Relaxed structures: Sn2HfGeN4

A uniaxial stress strained Sn2HfGeN4 along [100]. Positive strain is tensile. Indices refer to the conventional cell of the ordered crystal (Cm). The atoms and the rest of the lattice relaxed, so that the only stress is the imposed one.

Sn2HfGeN4 (Cm), +0.75% uniaxial strain along [100], relaxed in PBE (VASP):
{"group": "Cm", "cell": {"a": 9.603, "b": 5.89, "c": 5.332, "beta": 122.6}, "sites": [["Ge", "2a", 0.3826, 0, 0.3889], ["Hf", "2a", 0.1152, 0.5, 0.1188], ["N", "2a", 0.1032, 0.5, 0.7258], ["N", "2a", 0.3818, 0, 0.0417], ["N", "4b", 0.2557, 0.2389, 0.415], ["Sn", "2a", 0.1428, 0, 0.6], ["Sn", "2a", 0.3631, 0.5, 0.7948]]}

Sn2HfGeN4 (Cm), +1.5% uniaxial strain along [100], relaxed in PBE (VASP):
{"group": "Cm", "cell": {"a": 9.674, "b": 5.883, "c": 5.328, "beta": 122.71}, "sites": [["Ge", "2a", 0.3826, 0, 0.389], ["Hf", "2a", 0.1146, 0.5, 0.1188], ["N", "2a", 0.1027, 0.5, 0.7257], ["N", "2a", 0.3824, 0, 0.042], ["N", "4b", 0.2558, 0.2388, 0.4145], ["Sn", "2a", 0.1438, 0, 0.6004], ["Sn", "2a", 0.3624, 0.5, 0.7951]]}

Sn2HfGeN4 (Cm), +2.25% uniaxial strain along [100], relaxed in PBE (VASP):
{"group": "Cm", "cell": {"a": 9.745, "b": 5.876, "c": 5.326, "beta": 122.84}, "sites": [["Ge", "2a", 0.3826, 0, 0.389], ["Hf", "2a", 0.114, 0.5, 0.1187], ["N", "2a", 0.1022, 0.5, 0.7256], ["N", "2a", 0.3829, 0, 0.0424], ["N", "4b", 0.2559, 0.2388, 0.414], ["Sn", "2a", 0.1448, 0, 0.6008], ["Sn", "2a", 0.3618, 0.5, 0.7955]]}

Sn2HfGeN4 (Cm), +2.25% uniaxial strain along [100], other dimensions held, relaxed in PBE (VASP):
{"group": "Cm", "cell": {"a": 9.746, "b": 5.895, "c": 5.371, "beta": 123.04}, "sites": [["Ge", "2a", 0.3827, 0, 0.389], ["Hf", "2a", 0.1143, 0.5, 0.1184], ["N", "2a", 0.1021, 0.5, 0.7271], ["N", "2a", 0.3836, 0, 0.0449], ["N", "4b", 0.2556, 0.2388, 0.4133], ["Sn", "2a", 0.1453, 0, 0.6005], ["Sn", "2a", 0.3608, 0.5, 0.7934]]}
